Sc4Hf4CoIr3Cu4 (P-43m)

This crystal was derived from ScHfIrCu (F-43m) by replacing 25% of the Ir by Co in an ordered pattern.

We optimised the atoms and lattice with plane-wave PBEsol in VASP, keeping the symmetry. We then ran r2SCAN (VASP) on the result. For comparison we relaxed it with the machine-learned potential PET-OMat-S.

Computing times, on virtual CPUs of a shared Intel Xeon server
Method | k-points | One run
PBEsol (VASP) | 5×5×5 | 84 s on 6 CPUs
r2SCAN (VASP) | 5×5×5 | 13 min on 2 CPUs
PET-OMat-S | n/a | under 1 s on 1 CPU
One run is the wall time to compute the 16-atom cell from scratch, at fixed geometry with those k-points, plus any analysis of its bands, orbitals and charges, which differs between methods.

The properties listed below are for a state with no moment on Co. The density of states is a broadened average over interpolated bands, and can be 20% or more from the value at the Fermi level itself.

The crystal is cubic (P-43m). Its primitive cell in extended XYZ format, in Å:
16
Lattice="0 6.3906 0 0 0 6.3906 6.3906 0 0" pbc="T T T"
Sc 6.373 6.373 6.373
Sc 3.213 6.373 3.213
Sc 3.213 3.213 6.373
Sc 6.373 3.213 3.213
Cu 1.598 1.598 1.598
Cu 4.793 1.598 4.793
Cu 4.793 4.793 1.598
Cu 1.598 4.793 4.793
Hf 3.212 3.212 3.212
Hf 6.374 3.212 6.374
Hf 6.374 6.374 3.212
Hf 3.212 6.374 6.374
Co 4.793 4.793 4.793
Ir 1.598 4.793 1.598
Ir 1.598 1.598 4.793
Ir 4.793 1.598 1.598

Property | Method and value
Formation energy (eV/atom) | PBEsol gives −0.545, PET-OMat-S gives −0.560
Volume per atom (Å³) | PBEsol gives 16.31, PET-OMat-S gives 16.93
Bulk modulus (GPa) | PET-OMat-S gives 140
Density of states within 0.4 eV of E_F (states/eV per atom) | PBEsol gives 0.71, r2SCAN gives 0.63

It has no band gap in PBEsol.

At 0 K, PET-OMat-S finds no imaginary vibration at the zone centre.